Computed properties of Cs3RbPt2Cl12 (P-4m2)

This crystal was modelled from Cs2PtCl6 (Fm-3m) by replacing 25% of the Cs by Rb in an ordered pattern.

We optimised the atoms and lattice with plane-wave r2SCAN in our DFT code, keeping the symmetry. For comparison we relaxed it with PBE (our DFT code) and the machine-learned potential MACE-MPA-0.

Computing times, on virtual CPUs of a shared Intel Xeon (Granite Rapids) server
Method | k-points | One run
r2SCAN (our DFT code) | 3×3×2 | 2.5 min on 2 CPUs
r2SCAN (VASP) | 3×3×2 | not given
PBE (our DFT code) | 3×3×2 | 2.1 min on 1 CPU
MACE-MPA-0 | n/a | under 1 s on 1 CPU
One run is the wall time to compute the 18-atom cell from scratch, at fixed geometry with those k-points, plus any analysis of its bands, orbitals and charges, which differs between methods.

Spin-orbit coupling is left out of the properties listed below, though the crystal holds Pt.

Property | r2SCAN | PBE | MACE-MPA-0
Band gap (eV) | 2.25 | 1.99 | n/a
Formation energy (eV/atom) | −1.518 | −1.311 | −1.388
Volume per atom (Å³) | 29.95 | 32.24 | 33.26
Mean static permittivity | n/a | 6.5 | n/a
Bulk modulus (GPa) | n/a | 9 | 9
Long-wavelength refractive index | n/a | 1.72 | n/a
Shear modulus (GPa) | n/a | 5 | 6
Debye temperature from elasticity (K) | n/a | 120 | 132

In r2SCAN the gap is direct in this ordered cell; the valence edge is mainly Cl p and Pt d; the conduction edge is mainly Cl p and Pt d.

At 0 K, PBE finds no imaginary vibration at the zone centre.

data_Cs3RbPt2Cl12
_symmetry_space_group_name_H-M 'P-4m2'
_symmetry_Int_Tables_number 115
_cell_length_a 7.254
_cell_length_b 7.254
_cell_length_c 10.245
_cell_angle_alpha 90
_cell_angle_beta 90
_cell_angle_gamma 90
loop_
_atom_site_label
_atom_site_fract_x
_atom_site_fract_y
_atom_site_fract_z
Cl1 0.2264 0.2704 0.2545
Cl2 0 0.5 0.482
Cl3 0 0.5 0.0254
Rb1 0 0 0.5
Cs1 0.5 0.5 0
Cs2 0 0 0
Cs3 0.5 0.5 0.5
Pt1 0 0.5 0.254

Pt has 6 Cl at 2.34 Å.